Relaxed structures: Ga2AlN3

One point defect at a time was put into Ga2AlN3: N vacancy (site 4 of 6); Al-on-Ga antisite (site 1 of 4); Ga vacancy (site 2 of 4). The perfect cell has 48 atoms. Its lattice was held, and the atoms relaxed.

A neutral N vacancy (site 4 of 6) in Ga2AlN3 (P3m1), 48-atom cell, spin-polarized, relaxed in PBEsol (VASP):
{"group": "P3m1", "cell": {"a": 6.317, "c": 15.367}, "sites": [["Al", "1a", 0, 0, 0.3409], ["Al", "1c", "2/3", "1/3", 0.4967], ["Al", "3d", 0.167, 0.3339, 0.4951], ["Al", "3d", 0.5006, 0.0012, 0.3353], ["Ga", "1a", 0, 0, 0.0009], ["Ga", "1a", 0, 0, 0.6625], ["Ga", "1c", "2/3", "1/3", 0.1701], ["Ga", "1c", "2/3", "1/3", 0.8315], ["Ga", "3d", 0.0001, 0.5001, 0.001], ["Ga", "3d", 0.1662, 0.3324, 0.1708], ["Ga", "3d", 0.1668, 0.3336, 0.8316], ["Ga", "3d", 0.5002, 0.0004, 0.6619], ["N", "1a", 0, 0, 0.1282], ["N", "1a", 0, 0, 0.7893], ["N", "1c", "2/3", "1/3", 0.2977], ["N", "1c", "2/3", "1/3", 0.6198], ["N", "1c", "2/3", "1/3", 0.9589], ["N", "3d", 0.0001, 0.5001, 0.7891], ["N", "3d", 0.0004, 0.5002, 0.1286], ["N", "3d", 0.166, 0.3321, 0.2993], ["N", "3d", 0.166, 0.3321, 0.6185], ["N", "3d", 0.1667, 0.3334, 0.9588], ["N", "3d", 0.5008, 0.0016, 0.4583]]}

A neutral Al-on-Ga antisite (site 1 of 4) in Ga2AlN3 (P3m1), 48-atom cell, relaxed in PBEsol (VASP):
{"group": "P3m1", "cell": {"a": 6.317, "c": 15.367}, "sites": [["Al", "1a", 0, 0, 0.17], ["Al", "1a", 0, 0, 0.4965], ["Al", "1b", "1/3", "2/3", 0.335], ["Al", "3d", 0.3323, 0.1661, 0.3344], ["Al", "3d", 0.5, 0.0001, 0.4961], ["Ga", "1a", 0, 0, 0.8318], ["Ga", "1b", "1/3", "2/3", 0.001], ["Ga", "1b", "1/3", "2/3", 0.6625], ["Ga", "3d", 0.3328, 0.1664, 0.0016], ["Ga", "3d", 0.3335, 0.1667, 0.6625], ["Ga", "3d", 0.5001, 0.0002, 0.832], ["Ga", "3d", 0.5001, 0.0003, 0.1701], ["N", "1a", 0, 0, 0.2943], ["N", "1a", 0, 0, 0.62], ["N", "1a", 0, 0, 0.959], ["N", "1b", "1/3", "2/3", 0.1281], ["N", "1b", "1/3", "2/3", 0.4584], ["N", "1b", "1/3", "2/3", 0.79], ["N", "3d", 0.0001, 0.5, 0.2977], ["N", "3d", 0.3269, 0.1635, 0.1293], ["N", "3d", 0.3328, 0.1664, 0.458], ["N", "3d", 0.3334, 0.1667, 0.7899], ["N", "3d", 0.5, 0.0001, 0.6198], ["N", "3d", 0.5002, 0.0004, 0.9595]]}

A neutral Ga vacancy (site 2 of 4) in Ga2AlN3 (P3m1), 48-atom cell, spin-polarized, relaxed in PBEsol (VASP):
{"group": "P3m1", "cell": {"a": 6.317, "c": 15.367}, "sites": [["Al", "1a", 0, 0, 0.3355], ["Al", "1c", "2/3", "1/3", 0.4955], ["Al", "3d", 0.1675, 0.335, 0.4956], ["Al", "3d", 0.5003, 0.0007, 0.3342], ["Ga", "1a", 0, 0, 0], ["Ga", "1c", "2/3", "1/3", 0.1696], ["Ga", "1c", "2/3", "1/3", 0.8332], ["Ga", "3d", 0.1663, 0.3326, 0.17], ["Ga", "3d", 0.1691, 0.3381, 0.8312], ["Ga", "3d", 0.5, 0.0001, 0.0012], ["Ga", "3d", 0.5024, 0.0047, 0.6639], ["N", "1a", 0, 0, 0.1273], ["N", "1a", 0, 0, 0.4593], ["N", "1a", 0, 0, 0.8056], ["N", "1c", "2/3", "1/3", 0.2961], ["N", "1c", "2/3", "1/3", 0.6197], ["N", "1c", "2/3", "1/3", 0.9599], ["N", "3d", 0.0003, 0.5002, 0.128], ["N", "3d", 0.1664, 0.3328, 0.2971], ["N", "3d", 0.1673, 0.3347, 0.9594], ["N", "3d", 0.182, 0.3639, 0.6172], ["N", "3d", 0.5009, 0.0017, 0.4567], ["N", "3d", 0.5009, 0.0018, 0.7907]]}
